Relaxed structures: PdPtSbI

Films of PdPtSbI with (11-20) faces were cut to different thicknesses. Each has the bulk's composition, and bare surfaces. The in-plane lattice was held at the bulk's, and all atoms relaxed.

PdPtSbI (P3m1), relaxed in PBE (Quantum ESPRESSO):
{"group": "P3m1", "cell": {"a": 4.233, "c": 5.947}, "sites": [["I", "1c", "2/3", "1/3", 0.25], ["Pd", "1b", "1/3", "2/3", 0.986], ["Pt", "1b", "1/3", "2/3", 0.5215], ["Sb", "1a", 0, 0, 0.7425]]}

The (11-20) surface of PdPtSbI (P3m1), 4.2 Å film, relaxed in PBE (Quantum ESPRESSO):
8
Lattice="5.9449 0 0 0 7.3323 0 0 0 15.1143" pbc="T T F"
I 4.412 1.833 5.957
Sb 1.529 5.499 6.438
Pt 3.01 0 7.557
Pd 5.911 0 7.557
Pt 3.01 3.666 7.557
Pd 5.911 3.666 7.557
Sb 1.529 1.833 8.676
I 4.412 5.499 9.158

The (11-20) surface of PdPtSbI (P3m1), 6.3 Å film, relaxed in PBE (Quantum ESPRESSO):
12
Lattice="5.9449 0 0 0 7.3323 0 0 0 17.2285" pbc="T T F"
I 4.38 1.345 6.312
Pd 0.044 3.682 6.71
Sb 1.549 5.916 6.693
Pt 2.907 3.683 6.789
Pt 2.876 0.008 8.614
Sb 1.481 2.406 8.614
I 4.546 5.008 8.614
Pd 0.09 7.32 8.614
Pt 2.907 3.683 10.44
Pd 0.044 3.682 10.519
Sb 1.549 5.916 10.536
I 4.38 1.345 10.917

The (11-20) surface of PdPtSbI (P3m1), 8.5 Å film, relaxed in PBE (Quantum ESPRESSO):
16
Lattice="5.9449 0 0 0 7.3323 0 0 0 19.3428" pbc="T T F"
I 4.419 1.377 6.206
Sb 1.569 5.862 6.624
Pt 2.908 3.646 6.904
Pd 0.051 3.685 6.86
Pd 0.046 0.053 8.354
Pt 2.83 7.322 8.548
Sb 1.499 2.412 8.76
I 4.513 4.972 8.829
I 4.513 1.306 10.513
Sb 1.499 6.079 10.583
Pt 2.83 3.656 10.795
Pd 0.046 3.719 10.989
Pt 2.908 7.312 12.439
Pd 0.051 0.019 12.483
Sb 1.569 2.196 12.719
I 4.419 5.044 13.137
